IrPtAg2Cu6 (Pm)

IrPtAg2Cu6 was derived from PtAgCu3 (R3m; itself made from Cu by substitution) by replacing 50% of the Pt by Ir in an ordered pattern.

r2SCAN: meta-GGA DFT (our DFT code), gave the structure
HSE06: hybrid DFT (our DFT code), relaxed for itself
PBEsol: plane-wave DFT (our DFT code), relaxed for itself

Computing times, on virtual CPUs of a shared AMD EPYC server
Method | k-points | One run
r2SCAN (our DFT code) | 13×7×3 | 2.9 min on 1 CPU
PBEsol (our DFT code) | 13×7×3 | 2 min on 1 CPU
r2SCAN+rVV10 (our DFT code) | 13×7×3 | 1.9 min on 1 CPU
MS-PBEl (VASP) | 13×7×3 | not given
HSE06 (our DFT code) | 12×7×3 | 2.8 min on 8 CPUs
One run is the wall time to compute the 10-atom cell from scratch, at fixed geometry with those k-points, plus any analysis of its bands, orbitals and charges, which differs between methods.

HSE06 tends to make a metal's bands too wide and its moments too large, so a GGA is often nearer to measurement. The density of states is a broadened average over interpolated bands, and can be 20% or more from the value at the Fermi level itself.

Property | Method and value
Formation energy (eV/atom) | r2SCAN gives 0.059, HSE06 gives 0.037, PBEsol gives 0.061
Volume per atom (Å³) | r2SCAN gives 13.45, HSE06 gives 13.76, PBEsol gives 13.22
Bulk modulus (GPa) | PBEsol gives 182
Density of states within 0.4 eV of E_F (states/eV per atom) | r2SCAN gives 0.40, HSE06 gives 0.32, PBEsol gives 0.43
Shear modulus (GPa) | PBEsol gives 68
Debye temperature from elasticity (K) | PBEsol gives 332

It has no band gap in r2SCAN. It has none in HSE06 either. TM in the program VASP has no result, as its relaxation didn't settle in 14 steps.

At 0 K, r2SCAN finds no imaginary vibration at the zone centre. In r2SCAN it is unstable against its elements.

Monoclinic, Pm (No. 6), with a = 4.691 Å, b = 2.679 Å, c = 10.822 Å, β = 98.5°
Cu 1a (0.994, 0, 0.9964), 1b (0.499, 1/2, 0.9944), 1a (0.802, 0, 0.3930), 1b (0.297, 1/2, 0.3950), 1b (0.104, 1/2, 0.8138), 1a (0.605, 0, 0.8125)
Ag 1a (0.201, 0, 0.6035), 1b (0.701, 1/2, 0.6012)
Ir 1b (0.898, 1/2, 0.1952)
Pt 1a (0.398, 0, 0.1951)